Relaxed structures: Hf3ZrS8

A uniaxial stress strained Hf3ZrS8 along [001]. Positive strain is tensile. Indices refer to the conventional cell of the ordered crystal (C2/m). On the hexagonal axes of the simpler crystal in which Zr and Hf aren't told apart, [001] is of the type <10-10>. The atoms and the rest of the lattice relaxed, so that the only stress is the imposed one.

Hf3ZrS8 (C2/m), relaxed in PBE+D3(BJ) (VASP):
{"group": "C2/m", "cell": {"a": 23.814, "b": 3.609, "c": 6.246, "beta": 105.2}, "sites": [["Hf", "2d", 0, 0.5, 0.5], ["Hf", "4i", 0.25, 0, 0.25], ["S", "4i", 0.0635, 0, 0.3994], ["S", "4i", 0.0637, 0.5, 0.8945], ["S", "4i", 0.1869, 0.5, 0.3536], ["S", "4i", 0.1869, 0, 0.8536], ["Zr", "2a", 0, 0, 0]]}

Hf3ZrS8 (C2/m), +1% uniaxial strain along [001], relaxed in PBE+D3(BJ) (VASP):
{"group": "C2/m", "cell": {"a": 23.777, "b": 3.602, "c": 6.308, "beta": 105.21}, "sites": [["Hf", "2d", 0, 0.5, 0.5], ["Hf", "4i", 0.25, 0, 0.25], ["S", "4i", 0.0633, 0, 0.7275], ["S", "4i", 0.0635, 0.5, 0.233], ["S", "4i", 0.1871, 0.5, 0.0203], ["S", "4i", 0.1871, 0, 0.5203], ["Zr", "2a", 0, 0, 0]]}

Hf3ZrS8 (C2/m), +2% uniaxial strain along [001], relaxed in PBE+D3(BJ) (VASP):
{"group": "C2/m", "cell": {"a": 23.736, "b": 3.597, "c": 6.371, "beta": 105.23}, "sites": [["Hf", "2d", 0, 0.5, 0.5], ["Hf", "4i", 0.25, 0, 0.25], ["S", "4i", 0.0631, 0, 0.7274], ["S", "4i", 0.0633, 0.5, 0.233], ["S", "4i", 0.1873, 0.5, 0.0203], ["S", "4i", 0.1873, 0, 0.5204], ["Zr", "2a", 0, 0, 0]]}

Hf3ZrS8 (C2/m), +3% uniaxial strain along [001], relaxed in PBE+D3(BJ) (VASP):
{"group": "C2/m", "cell": {"a": 23.696, "b": 3.591, "c": 6.433, "beta": 105.29}, "sites": [["Hf", "2d", 0, 0.5, 0.5], ["Hf", "4i", 0.25, 0, 0.25], ["S", "4i", 0.0629, 0, 0.7274], ["S", "4i", 0.0631, 0.5, 0.2331], ["S", "4i", 0.1875, 0.5, 0.0203], ["S", "4i", 0.1875, 0, 0.5203], ["Zr", "2a", 0, 0, 0]]}

Hf3ZrS8 (C2/m), +3% uniaxial strain along [001], other dimensions held, relaxed in PBE+D3(BJ) (VASP):
{"group": "C2/m", "cell": {"a": 23.864, "b": 3.609, "c": 6.433, "beta": 105.63}, "sites": [["Hf", "2d", 0, 0.5, 0.5], ["Hf", "4i", 0.25, 0, 0.25], ["S", "4i", 0.0625, 0, 0.3965], ["S", "4i", 0.0627, 0.5, 0.8912], ["S", "4i", 0.1879, 0.5, 0.3565], ["S", "4i", 0.188, 0, 0.8565], ["Zr", "2a", 0, 0, 0]]}
